Computed properties of Ni6RhCo (P4/mmm)

Ni6RhCo was derived from Mn6IrCo (P4/mmm) by replacing Mn by Ni, then replacing Ir by Rh.

Method
We optimised the atoms and lattice with plane-wave PBEsol in VASP, keeping the symmetry. We then ran r2SCAN (VASP) on the result. For comparison we relaxed it with the machine-learned potential MACE-MPA-0.

Computing times, on virtual CPUs of a shared AMD EPYC server
Method | k-points | One run
PBEsol (VASP) | 8×8×11 | not given
r2SCAN (VASP) | 8×8×11 | not given
RPA@PBEsol (VASP) | n/a | not given
MACE-MPA-0 | n/a | under 1 s on 1 CPU
PBEsol+DMFT (w2dynamics) | 14×10×10 | 14 min on 16 CPUs
One run is the wall time to compute the 8-atom cell from scratch, at fixed geometry with those k-points, plus any analysis of its bands, orbitals and charges, which differs between methods. The RPA's time for a cell covers about twenty starts of its program, on the primitive cell and several k-meshes, which count as one run. DMFT's k-points and times are for primitive cells, which can have fewer atoms, and one run covers its bands and all the iterations of its loop.

The anisotropy is the energy with the spins across an axis, as a mean over such directions, less that with them along it. Here that axis is the crystal's main axis of symmetry. It is the spin-orbit part alone, with no dipolar or shape energy, for a perfectly ordered crystal at 0 K, from the magnetic force theorem on a finer k-mesh than the one listed (in the first method, 13×13×18). In tests on 17 metals, PBEsol gave the measured sign for 16, but came within a factor of two for only 10. The spins were started parallel, and another order may lie lower.

Structure
The crystal is tetragonal (P4/mmm). Its primitive cell in POSCAR format:
Ni6RhCo
1.0
4.9852 0 0
0 4.9852 0
0 0 3.5031
Ni Co Rh
6 1 1
Direct
0 0.5 0.5
0.5 0 0.5
0.2439 0.2439 0
0.7561 0.7561 0
0.7561 0.2439 0
0.2439 0.7561 0
0 0 0.5
0.5 0.5 0.5

Properties
Property | Method and value
Formation energy (eV/atom) | PBEsol gives 0.035, MACE-MPA-0 gives 0.028
Spin moment per atom (μB) | PBEsol gives 0.81, r2SCAN gives 0.92
Volume per atom (Å³) | PBEsol gives 10.88, MACE-MPA-0 gives 11.45
Magnetocrystalline anisotropy (positive for an easy axis), in meV/atom | PBEsol gives 0.015

It has no band gap in PBEsol, and the states at the Fermi level are mainly Ni d. Dynamical mean-field theory (PBEsol+DMFT in w2dynamics; U = 7.3 eV and J = 0.88 eV on Co d; U = 8.5 eV and J = 0.93 eV on Ni d; U = 4.5 eV and J = 0.67 eV on Rh d) describes the paramagnet at 600 K. Such results depend on U and J. The paramagnet is a metal whose quasiparticles are damped, so its mass enhancement is rough. It has a mass enhancement of 2.5 and unscreened d moments of up to 1.4 μB.

Stability
At 0 K, MACE-MPA-0 finds no imaginary vibration in a supercell of 64 atoms. In PBEsol it is unstable against its elements. The RPA's numerical error is about 5 meV per atom in a crystal with a clear gap and 15 in one without (40 in a magnetic metal), or at times three times that, so it doesn't resolve smaller differences. Its formation energies count from magnetic elements whose own energies can be 0.1 to 0.2 eV per atom off. In RPA@PBEsol (VASP), at the PBEsol geometry and so with some strain energy, this crystal's formation energy from the elements is 0.008 eV/atom.